Relaxed structures: Fe2CoAl

One point defect at a time was put into Fe2CoAl: Fe vacancy; Co vacancy; N interstitial. The perfect cell has 32 atoms. Its lattice was held, and the atoms relaxed.

Fe2CoAl (P4/mmm), spin-polarized, relaxed in PBE:
{"group": "P4/mmm", "cell": {"a": 3.554, "c": 3.776}, "sites": [["Al", "1d", 0.5, 0.5, 0.5], ["Co", "1b", 0, 0, 0.5], ["Fe", "2f", 0, 0.5, 0]]}

A neutral Fe vacancy in Fe2CoAl (P4/mmm), 32-atom cell, spin-polarized, relaxed in PBE:
{"group": "Fmmm", "cell": {"a": 7.553, "b": 14.217, "c": 14.217}, "sites": [["Al", "16k", 0.25, 0.1264, 0.25], ["Al", "16o", 0.2454, 0.12, 0.5], ["Co", "16j", 0.25, 0.25, 0.1223], ["Co", "16n", 0.2487, 0, 0.1273], ["Fe", "4a", 0, 0, 0], ["Fe", "8c", 0, 0.25, 0.25], ["Fe", "8h", 0, 0.2477, 0.5], ["Fe", "8i", 0, 0, 0.2481], ["Fe", "16m", 0, 0.1209, 0.3754], ["Fe", "16m", 0, 0.1258, 0.1236]]}

A neutral Co vacancy in Fe2CoAl (P4/mmm), 32-atom cell, spin-polarized, relaxed in PBE:
{"group": "I4/mmm", "cell": {"a": 10.053, "c": 7.553}, "sites": [["Al", "8i", 0, 0.2413, 0], ["Al", "8j", 0, 0.2511, 0.5], ["Co", "2b", 0, 0, 0.5], ["Co", "4c", 0, 0.5, 0], ["Co", "8h", 0.2465, 0.2465, 0], ["Fe", "16k", 0.1246, 0.3754, 0.25], ["Fe", "16m", 0.1252, 0.1252, 0.2548]]}

A neutral N interstitial in Fe2CoAl (P4/mmm), 32-atom cell, spin-polarized, relaxed in PBE:
{"group": "I4/mmm", "cell": {"a": 10.053, "c": 7.553}, "sites": [["Al", "16n", 0, 0.2508, 0.2514], ["Co", "4d", 0, 0.5, 0.25], ["Co", "4e", 0, 0, 0.2486], ["Co", "8f", 0.25, 0.25, 0.25], ["Fe", "8h", 0.1254, 0.1254, 0.5], ["Fe", "8h", 0.132, 0.132, 0], ["Fe", "16l", 0.1244, 0.3752, 0.5], ["N", "2a", 0, 0, 0]]}
